Trigonal SrFe2B2O7 from first principles

The starting structure is that of SrAl2B2O7 (R32), with Al replaced by Fe.

Method
VASP relaxed the atoms and the lattice in PBE+U, with PBE PAW potentials (B, O, Fe_pv, Sr_sv), a 520 eV cutoff, Gaussian smearing of 0.05 eV, U = 5.3 eV on Fe d and 5×3×5 k-points along the computed cell's own vectors. r2SCAN was run once at that geometry, with no U, from the same starting spins. The spins are collinear and spin–orbit coupling is left out, so no moment has an orbital part. An atom's moment is the part within a sphere round it, so the atoms' moments needn't add up to the cell's. In a test, such moments on V to Ni lay typically 0.2 to 0.4 μB from measured ordered moments. In a test, a search of spin orders like the one below ended with antiparallel spins for three in four known antiferromagnets, and with parallel ones for seven in eight ferromagnets.

Computing times, on virtual CPUs of a shared server
Method | k-points | Work | Runs | Total CPU time
PBE+U (VASP) | 5×3×5 | 1 cell of 24 atoms, relaxed | 8 | 5.4 h
r2SCAN (VASP) | 5×3×5 | 1 cell of 24 atoms, fixed geometry | 1 | 86 min
A total includes any relaxation, mostly from another method's geometry, and further runs for band edges, spin states, other properties or references, whose cells and meshes can differ.

The PBE+U formation energy is against the pure elements, each relaxed by the same method but with no U on Fe. It includes the fitted corrections of Wang et al. (2021) that the Materials Project uses: −0.687 eV for each O and −2.256 eV for each Fe. In a test on known compounds, such values lay typically 0.05 eV per atom from measured enthalpies, and over 0.18 in one case of ten. It doesn't show whether the crystal is stable against other compounds.

Results
Net spin moment of the 24-atom cell: PBE+U gives 0.00 μB, r2SCAN gives 0.00 μB
Formation energy: PBE+U gives −2.505 eV/atom
Volume: PBE+U gives 15.65 Å³ per atom

In PBE+U the state given has antiparallel spins that cancel, and a gap at the computed k-points. Its spins started with sizes of 5 μB on Fe. The cell was doubled to hold this order. The crystal was first relaxed from a start with parallel spins, and two other patterns of signs were then tried at that geometry. The lower lay 135 meV per atom of Fe below the first state, so it was relaxed in its turn and is the one given. The first had parallel spins, with a net moment of 20.00 μB for this cell. An order that wasn't tried may lie lower. The relaxation kept the symmetry of the atoms and their starting spins. Any distortions of under 0.02 Å were then averaged out.

Structure
The crystal is trigonal (R32). Its 24-atom cell in extended XYZ format, in Å:
24
Lattice="-5.0736 0 0 0 -8.7878 0 2.5368 1.4647 8.4232" pbc="T T T"
B 0 0 6.76
B 0 -2.929 1.663
B -2.537 -4.394 6.76
B -2.537 -7.323 1.663
O -3.699 -2.772 1.615
O -3.088 0.195 1.615
O -0.824 -1.817 1.615
O -2.537 -1.465 4.212
O 1.986 -3.125 6.808
O 1.375 -0.157 6.808
O -0.824 -1.112 6.808
O -1.162 -7.166 1.615
O -0.551 -4.199 1.615
O -3.361 -6.211 1.615
O 0 -5.859 4.212
O -0.551 -7.519 6.809
O -1.162 -4.551 6.809
O 1.713 -5.506 6.809
Fe -2.537 -1.465 2.419
Fe -2.537 -1.465 6.005
Fe 0 -5.859 2.419
Fe 0 -5.859 6.005
Sr 0 0 0
Sr -2.537 -4.394 0

Spin moments in μB, in the same order of atoms:
PBE+U: −0.01 0.01 0.01 −0.01 0.10 0.08 0.09 0.00 −0.08 −0.10 −0.09 −0.10 −0.08 −0.09 0.00 0.08 0.10 0.09 4.20 −4.20 −4.20 4.20 0.00 0.00
r2SCAN: −0.01 0.01 0.01 −0.01 0.13 0.11 0.12 0.00 −0.11 −0.13 −0.12 −0.13 −0.11 −0.12 0.00 0.11 0.13 0.12 3.98 −3.98 −3.98 3.98 0.00 0.00